Crystal record: Ba2SnGeO6 (P21)

Ba2SnGeO6 was derived from BaGeO3 (P212121) by replacing 50% of the Ge by Sn in an ordered pattern.

Our DFT code relaxed the cell in r2SCAN, with our DFT code's soft PAW datasets, plane waves to 500 eV, Gaussian smearing of 0.02 eV. A copy was also relaxed with the hybrid HSE06 (our DFT code) and PBEsol (our DFT code).

Computing times, on virtual CPUs of a shared AMD EPYC server
Method | k-points | One run
r2SCAN (our DFT code) | 5×4×2 | 3 min on 1 CPU
PBEsol (our DFT code) | 5×4×2 | 1.8 min on 1 CPU
r2SCAN+D3(BJ)-ATM (our DFT code) | 5×4×2 | 94 s on 1 CPU
DD-RSH-CAM (our DFT code) | 3×2×1 | 1.7 min on 1 CPU
HSE06 (our DFT code) | 4×3×2 | 2.5 min on 2 CPUs
One run is the wall time to compute the 20-atom cell from scratch, at fixed geometry with those k-points, plus any analysis of its bands, orbitals and charges, which differs between methods. One run of DD-RSH-CAM (our DFT code) leaves out the run for its permittivity. Semilocal runs correct the energies, forces and stresses of HSE06 (our DFT code) for a coarse k-mesh, and a single run's time leaves them out.

The HSE06 k-mesh is coarse, which can put its gap about 0.05 eV off.

Method | Band gap (eV) | Formation energy (eV/atom) | Volume per atom (Å³) | Mean static permittivity
r2SCAN | 3.31 | −2.370 | 17.77 | 11.0
HSE06 | 4.48 | −2.226 | 17.83 | n/a
PBEsol | 2.71 | −2.239 | 17.43 | 11.8

In r2SCAN the gap is indirect; the valence edge is mainly O p. The hybrid DD-RSH-CAM in our DFT code disagrees on the band gap, giving 6.39 eV. TM in the program VASP has no result, as its relaxation didn't settle in 14 steps. The force field rigid-ion Morse has no result, as it relaxes the crystal to another structure.

At 0 K, r2SCAN finds no imaginary vibration at the zone centre. Its r2SCAN energy of mixing from BaGeO3 and BaSnO3 in the P212121 structure is +19 meV/atom.

data_Ba2SnGeO6
_symmetry_space_group_name_H-M 'P21'
_symmetry_Int_Tables_number 4
_cell_length_a 4.308
_cell_length_b 13.615
_cell_length_c 6.058
_cell_angle_alpha 90
_cell_angle_beta 90.34
_cell_angle_gamma 90
loop_
_atom_site_label
_atom_site_fract_x
_atom_site_fract_y
_atom_site_fract_z
O1 0.9848 0.0608 0.2571
O2 0.4986 0.9538 0.2163
O3 0.9915 0.413 0.1542
O4 0.5083 0.1311 0.5275
O5 0.0046 0.8122 0.3692
O6 0.5077 0.1696 0.0575
Sn1 0.0208 0.9199 0.1644
Ge1 0.5674 0.0847 0.2666
Ba1 0.0174 0.1286 0.7805
Ba2 0.4882 0.3263 0.3554